Magnetic moments of TbGd4Tl3 (I4/mcm)

The starting structure is that of Tb5Tl3 (I4/mcm), with the Tb on one of its sites replaced by Gd.

Method
VASP relaxed the atoms and the lattice in PBE+U, with PBE PAW potentials (Gd, Tb_3, Tl_d), a 520 eV cutoff, Gaussian smearing of 0.1 eV, U = 6 eV on Gd f and 5×5×5 k-points along the computed cell's own vectors. The spins are collinear and spin–orbit coupling is left out, so no moment has an orbital part. An atom's moment is the part within a sphere round it, so the atoms' moments needn't add up to the cell's. In a test, a search of spin orders like the one below ended with antiparallel spins for three in four known antiferromagnets, and with parallel ones for seven in eight ferromagnets.

Computing times, on virtual CPUs of a shared Intel Xeon server
Method | k-points | Work | Runs | Total CPU time
PBE+U (VASP) | 5×5×5 | 1 cell of 16 atoms, relaxed | 6 | 37 h
A total includes any relaxation, mostly from another method's geometry, and further runs for band edges, spin states, other properties or references, whose cells and meshes can differ.

The 4f electrons of Tb are frozen in the core, as in Tb³⁺, so no computed moment includes theirs. By Hund's rules the free ion has 9 μB, from spin and orbit together, and a crystal's field can lower that. The PBE+U formation energy is against the pure elements, each relaxed by the same method, and has no fitted corrections. In a test on known compounds, such values lay typically 0.05 eV per atom from measured enthalpies, and over 0.18 in one case of ten. It doesn't show whether the crystal is stable against other compounds.

Results
Net spin moment of the 16-atom cell, without the 4f electrons of Tb: PBE+U gives 60.36 μB
Formation energy: PBE+U gives −0.297 eV/atom
Volume: PBE+U gives 29.64 Å³ per atom

In PBE+U the state given has parallel spins, and no gap or one of under 0.1 eV. Its spins started with sizes of 7 μB on Gd. The crystal was first relaxed from a start with parallel spins, and two other patterns of signs were then tried at that geometry. The first state is the one given. The nearest other had antiparallel spins that don't cancel, with a net moment of 45.35 μB for this cell, and lay 2 meV per atom of Gd above it. So small a difference leaves the true order open. The relaxation kept the symmetry of the atoms and their starting spins. Any distortions of under 0.02 Å were then averaged out.

Structure
The crystal is tetragonal, I4/mcm (No. 140), with a = 12.342 Å, c = 6.227 Å. These and the sites are of the conventional cell, and the computed one has 16 atoms.

Element | Site | Position | Spin moment in PBE+U, without the 4f electrons of Tb (μB)
Gd | 16k | 0.0824, 0.2185, 0 | 7.02
Tb | 4b | 0, 1/2, 1/4 | 0.14
Tl | 8h | 0.3395, 0.1605, 0 | −0.03
Tl | 4a | 0, 0, 1/4 | −0.02